Crystal record: TiTaRe4 (F-43m)

TiTaRe4 was modelled from TiTaCr4 (F-43m) by replacing Cr by Re.

Method
VASP relaxed the cell in r2SCAN, with PBE PAW potentials (Ti_sv, Ta_pv, Re), a 500 eV cutoff, Gaussian smearing of 0.1 eV. That geometry also served for the hybrid HSE06 (VASP) and RPA@r2SCAN (VASP). A copy was also relaxed with PBEsol (GPAW).

Computing times, on virtual CPUs of a shared Intel Xeon server
Method | k-points | One run
r2SCAN (VASP) | 9×9×9 | not given
r2SCAN (GPAW) | 9×9×9 | 8.5 min on 8 CPUs
PBEsol (GPAW) | 9×9×9 | 1.9 min on 2 CPUs
LAK (VASP) | 9×9×9 | not given
HSE06 (VASP) | 8×8×8 | not given
sX-LDA (VASP) | 8×8×8 | not given
RPA@r2SCAN (VASP) | n/a | not given
One run is the wall time to compute the 6-atom cell from scratch, at fixed geometry with those k-points, plus any analysis of its bands, orbitals and charges, which differs between methods. HSE06 (VASP) takes its exact exchange from every second k-point along each axis. sX-LDA (VASP) takes its exact exchange from every second k-point along each axis. The RPA's time for a cell covers about twenty starts of its program, on the primitive cell and several k-meshes, which count as one run.

The RPA's numerical error is about 5 meV per atom in a crystal with a clear gap and 15 in one without, or at times three times that, so it doesn't resolve smaller differences. HSE06 tends to make a metal's bands too wide and its moments too large, so a GGA is often nearer to measurement. The density of states is a broadened average over interpolated bands, and can be 20% or more from the value at the Fermi level itself.

Structure
Cubic, F-43m (No. 216), with a = 7.295 Å
Ti 4a (0, 0, 0)
Re 16e (0.125, 0.125, 0.625)
Ta 4c (1/4, 1/4, 1/4)

Stability
At 0 K, the machine-learned potential SevenNet-0 finds a vibration that is very soft or unstable.

Properties
Property | Method and value
Formation energy (eV/atom) | r2SCAN gives −0.175, PBEsol gives −0.103, RPA@r2SCAN gives −0.096
Volume per atom (Å³) | r2SCAN gives 16.17, PBEsol gives 15.98
Density of states at E_F (states/eV per atom) | r2SCAN gives 1.20, HSE06 gives 0.91, PBEsol gives 1.25

It has no band gap in r2SCAN, and the states at the Fermi level are mainly Re d and Ti d. It has none in HSE06 or sX-LDA either.